ZrCo3Si7 (R-3c)

The starting structure is that of ScRh3Si7 (R-3c), with Rh replaced by Co, and Sc replaced by Zr.

Method
VASP relaxed the atoms and the lattice in PBE, with PBE PAW potentials (Si, Co, Zr_sv), a 520 eV cutoff, Gaussian smearing of 0.1 eV and 5×5×5 k-points along the computed cell's own vectors. The spins are collinear and spin–orbit coupling is left out, so no moment has an orbital part. An atom's moment is the part within a sphere round it, so the atoms' moments needn't add up to the cell's.

Computing times, on virtual CPUs of a shared server
Method | k-points | Work | Runs | Total CPU time
PBE (VASP) | 5×5×5 | 1 cell of 22 atoms, relaxed | 4 | 2.1 h
A total includes any relaxation, mostly from another method's geometry, and further runs for band edges, spin states, other properties or references, whose cells and meshes can differ.

The PBE formation energy is against the pure elements, each relaxed by the same method, and has no fitted corrections. In a test on known compounds, such values lay typically 0.05 eV per atom from measured enthalpies, and over 0.18 in one case of ten. It doesn't show whether the crystal is stable against other compounds.

Structure
The crystal is trigonal, R-3c (No. 167, hexagonal axes), with a = 7.263 Å, c = 18.848 Å. These and the sites are of the conventional cell, and the computed one has 22 atoms.

Element | Site | Position | Spin moment in PBE (μB)
Si | 6a | 0, 0, 1/4 | 0.00
Si | 36f | 0.0125, 0.2118, 0.1362 | 0.00
Co | 18e | 0, 0.3207, 1/4 | 0.00
Zr | 6b | 0, 0, 0 | 0.00

Results
Property | Method and value
Net spin moment of the 22-atom cell | PBE gives 0.00 μB
Formation energy | PBE gives −0.490 eV/atom
Volume | PBE gives 13.05 Å³ per atom

In PBE the state given has no atom with a moment of 0.1 μB or more, and no gap or one of under 0.1 eV. Its spins started with sizes of 2.5 μB on Co. The crystal was first relaxed from a start with parallel spins, and two other patterns of signs were then tried at that geometry. Both ended with much the same moments as the first. An order that wasn't tried may lie lower. The relaxation kept the symmetry of the atoms and their starting spins. Any distortions of under 0.02 Å were then averaged out.